Relaxed structures: In2Ga3As3Sb2

In In2Ga3As3Sb2, every Sb atom was replaced by P or Bi. Each began in the structure of In2Ga3As3Sb2, and the atoms and the lattice relaxed within its symmetry.

In2Ga3As3Sb2 (R3m), relaxed in r2SCAN (our DFT code):
{"group": "R3m", "cell": {"a": 4.263, "c": 52.496}, "sites": [["As", "3a", 0, 0, 0.156], ["As", "3a", 0, 0, 0.5498], ["As", "3a", 0, 0, 0.9439], ["Ga", "3a", 0, 0, 0.2028], ["Ga", "3a", 0, 0, 0.4003], ["Ga", "3a", 0, 0, 0.5968], ["In", "3a", 0, 0, 0.8052], ["In", "3a", 0, 0, 0.994], ["Sb", "3a", 0, 0, 0.3501], ["Sb", "3a", 0, 0, 0.7511]]}

In2Ga3As3Sb2 (R3m), relaxed in PBEsol (our DFT code):
{"group": "R3m", "cell": {"a": 4.247, "c": 52.329}, "sites": [["As", "3a", 0, 0, 0.1559], ["As", "3a", 0, 0, 0.5498], ["As", "3a", 0, 0, 0.9439], ["Ga", "3a", 0, 0, 0.2029], ["Ga", "3a", 0, 0, 0.4003], ["Ga", "3a", 0, 0, 0.5968], ["In", "3a", 0, 0, 0.8051], ["In", "3a", 0, 0, 0.9939], ["Sb", "3a", 0, 0, 0.3501], ["Sb", "3a", 0, 0, 0.7512]]}

In2Ga3As3Sb2 (R3m), relaxed in N12 (VASP):
{"group": "R3m", "cell": {"a": 4.247, "c": 52.296}, "sites": [["As", "3a", 0, 0, 0.1559], ["As", "3a", 0, 0, 0.5499], ["As", "3a", 0, 0, 0.944], ["Ga", "3a", 0, 0, 0.2028], ["Ga", "3a", 0, 0, 0.4003], ["Ga", "3a", 0, 0, 0.5969], ["In", "3a", 0, 0, 0.8052], ["In", "3a", 0, 0, 0.994], ["Sb", "3a", 0, 0, 0.35], ["Sb", "3a", 0, 0, 0.7511]]}

In2Ga3As3P2 (R3m), relaxed in r2SCAN (our DFT code):
{"group": "R3m", "cell": {"a": 4.071, "c": 50.083}, "sites": [["As", "3a", 0, 0, 0.0516], ["As", "3a", 0, 0, 0.4499], ["As", "3a", 0, 0, 0.8478], ["Ga", "3a", 0, 0, 0.4009], ["Ga", "3a", 0, 0, 0.6003], ["Ga", "3a", 0, 0, 0.7991], ["In", "3a", 0, 0, 0.2017], ["In", "3a", 0, 0, 0.9989], ["P", "3a", 0, 0, 0.2527], ["P", "3a", 0, 0, 0.6473]]}

In2Ga3As3P2 (R3m), relaxed in PBEsol (our DFT code):
{"group": "R3m", "cell": {"a": 4.06, "c": 49.935}, "sites": [["As", "3a", 0, 0, 0.1521], ["As", "3a", 0, 0, 0.5501], ["As", "3a", 0, 0, 0.9485], ["Ga", "3a", 0, 0, 0.2009], ["Ga", "3a", 0, 0, 0.3998], ["Ga", "3a", 0, 0, 0.5992], ["In", "3a", 0, 0, 0.0012], ["In", "3a", 0, 0, 0.7981], ["P", "3a", 0, 0, 0.3527], ["P", "3a", 0, 0, 0.7472]]}

In2Ga3As3P2 (R3m), relaxed in N12 (VASP):
{"group": "R3m", "cell": {"a": 4.047, "c": 49.746}, "sites": [["As", "3a", 0, 0, 0.1521], ["As", "3a", 0, 0, 0.5502], ["As", "3a", 0, 0, 0.9486], ["Ga", "3a", 0, 0, 0.201], ["Ga", "3a", 0, 0, 0.3995], ["Ga", "3a", 0, 0, 0.5994], ["In", "3a", 0, 0, 0.0013], ["In", "3a", 0, 0, 0.7981], ["P", "3a", 0, 0, 0.3525], ["P", "3a", 0, 0, 0.7472]]}

In2Ga3As3Bi2 (R3m), relaxed in r2SCAN (our DFT code):
{"group": "R3m", "cell": {"a": 4.305, "c": 53.603}, "sites": [["As", "3a", 0, 0, 0.1573], ["As", "3a", 0, 0, 0.5498], ["As", "3a", 0, 0, 0.9425], ["Bi", "3a", 0, 0, 0.3497], ["Bi", "3a", 0, 0, 0.7526], ["Ga", "3a", 0, 0, 0.2033], ["Ga", "3a", 0, 0, 0.4004], ["Ga", "3a", 0, 0, 0.5957], ["In", "3a", 0, 0, 0.8073], ["In", "3a", 0, 0, 0.9915]]}

In2Ga3As3Bi2 (R3m), relaxed in PBEsol (our DFT code):
{"group": "R3m", "cell": {"a": 4.282, "c": 53.638}, "sites": [["As", "3a", 0, 0, 0.1574], ["As", "3a", 0, 0, 0.5497], ["As", "3a", 0, 0, 0.9422], ["Bi", "3a", 0, 0, 0.3499], ["Bi", "3a", 0, 0, 0.753], ["Ga", "3a", 0, 0, 0.2033], ["Ga", "3a", 0, 0, 0.4005], ["Ga", "3a", 0, 0, 0.5956], ["In", "3a", 0, 0, 0.8074], ["In", "3a", 0, 0, 0.991]]}

In2Ga3As3Bi2 (R3m), relaxed in N12 (VASP):
{"group": "R3m", "cell": {"a": 4.292, "c": 53.806}, "sites": [["As", "3a", 0, 0, 0.1576], ["As", "3a", 0, 0, 0.5497], ["As", "3a", 0, 0, 0.942], ["Bi", "3a", 0, 0, 0.3497], ["Bi", "3a", 0, 0, 0.7532], ["Ga", "3a", 0, 0, 0.2034], ["Ga", "3a", 0, 0, 0.4007], ["Ga", "3a", 0, 0, 0.5953], ["In", "3a", 0, 0, 0.8079], ["In", "3a", 0, 0, 0.9906]]}

In2Ga3As3Bi2 (R3m), held on the lattice of In2Ga3As3Sb2, relaxed in r2SCAN (our DFT code):
{"group": "R3m", "cell": {"a": 4.264, "c": 52.48}, "sites": [["As", "3a", 0, 0, 0.1572], ["As", "3a", 0, 0, 0.5495], ["As", "3a", 0, 0, 0.9421], ["Bi", "3a", 0, 0, 0.3497], ["Bi", "3a", 0, 0, 0.7526], ["Ga", "3a", 0, 0, 0.2036], ["Ga", "3a", 0, 0, 0.4005], ["Ga", "3a", 0, 0, 0.5959], ["In", "3a", 0, 0, 0.8074], ["In", "3a", 0, 0, 0.9915]]}

In2Ga3As3Bi2 (R3m), held on the lattice of In2Ga3As3Sb2, relaxed in PBEsol (our DFT code):
{"group": "R3m", "cell": {"a": 4.248, "c": 52.303}, "sites": [["As", "3a", 0, 0, 0.0583], ["As", "3a", 0, 0, 0.4506], ["As", "3a", 0, 0, 0.8427], ["Bi", "3a", 0, 0, 0.2471], ["Bi", "3a", 0, 0, 0.6502], ["Ga", "3a", 0, 0, 0.4042], ["Ga", "3a", 0, 0, 0.5993], ["Ga", "3a", 0, 0, 0.7962], ["In", "3a", 0, 0, 0.0091], ["In", "3a", 0, 0, 0.1924]]}

In2Ga3As3Bi2 (R3m), held on the lattice of In2Ga3As3Sb2, relaxed in N12 (VASP):
{"group": "R3m", "cell": {"a": 4.247, "c": 52.282}, "sites": [["As", "3a", 0, 0, 0.1575], ["As", "3a", 0, 0, 0.5492], ["As", "3a", 0, 0, 0.9414], ["Bi", "3a", 0, 0, 0.3497], ["Bi", "3a", 0, 0, 0.7533], ["Ga", "3a", 0, 0, 0.2039], ["Ga", "3a", 0, 0, 0.4009], ["Ga", "3a", 0, 0, 0.5955], ["In", "3a", 0, 0, 0.8081], ["In", "3a", 0, 0, 0.9905]]}
